Relaxed structures: W4S3Se5

In W4S3Se5, one W atom in 12 (site 4 of 4) was replaced by Mo or Ta. All runs used one cell of 36 atoms, in which the atoms and the lattice relaxed.

Mo substituting for W (site 4 of 4) in W4S3Se5 (P3m1), 1 in 12, relaxed in PBE+D3(BJ) (GPAW):
{"group": "P31m", "cell": {"a": 5.592, "c": 25.026}, "sites": [["Mo", "1a", 0, 0, 0.6267], ["S", "1a", 0, 0, 0.3086], ["S", "1a", 0, 0, 0.8126], ["S", "2b", "1/3", "2/3", 0.3086], ["S", "2b", "1/3", "2/3", 0.8126], ["S", "3c", 0, "2/3", 0.0607], ["Se", "1a", 0, 0, 0.4385], ["Se", "1a", 0, 0, 0.9425], ["Se", "2b", "1/3", "2/3", 0.4385], ["Se", "2b", "1/3", "2/3", 0.9425], ["Se", "3c", 0, "2/3", 0.1906], ["Se", "3c", 0, 0.6671, 0.5589], ["Se", "3c", 0, 0.6672, 0.6947], ["W", "1a", 0, 0, 0.122], ["W", "2b", "1/3", "2/3", 0.122], ["W", "2b", "1/3", "2/3", 0.6268], ["W", "3c", 0, 0.6666, 0.874], ["W", "3c", 0, 0.6667, 0.37]]}

Ta substituting for W (site 4 of 4) in W4S3Se5 (P3m1), 1 in 12, spin-polarized, relaxed in PBE+D3(BJ) (GPAW):
{"group": "P31m", "cell": {"a": 5.616, "c": 24.931}, "sites": [["S", "1a", 0, 0, 0.1877], ["S", "1a", 0, 0, 0.6912], ["S", "2b", "1/3", "2/3", 0.1877], ["S", "2b", "1/3", "2/3", 0.6912], ["S", "3c", 0, 0.6667, 0.9394], ["Se", "1a", 0, 0, 0.0579], ["Se", "1a", 0, 0, 0.5611], ["Se", "2b", "1/3", "2/3", 0.0579], ["Se", "2b", "1/3", "2/3", 0.5612], ["Se", "3c", 0, 0.6619, 0.4416], ["Se", "3c", 0, 0.662, 0.3044], ["Se", "3c", 0, 0.6667, 0.8095], ["Ta", "1a", 0, 0, 0.3729], ["W", "1a", 0, 0, 0.878], ["W", "2b", "1/3", "2/3", 0.3729], ["W", "2b", "1/3", "2/3", 0.878], ["W", "3c", 0, 0.6667, 0.1265], ["W", "3c", 0, 0.6667, 0.6298]]}
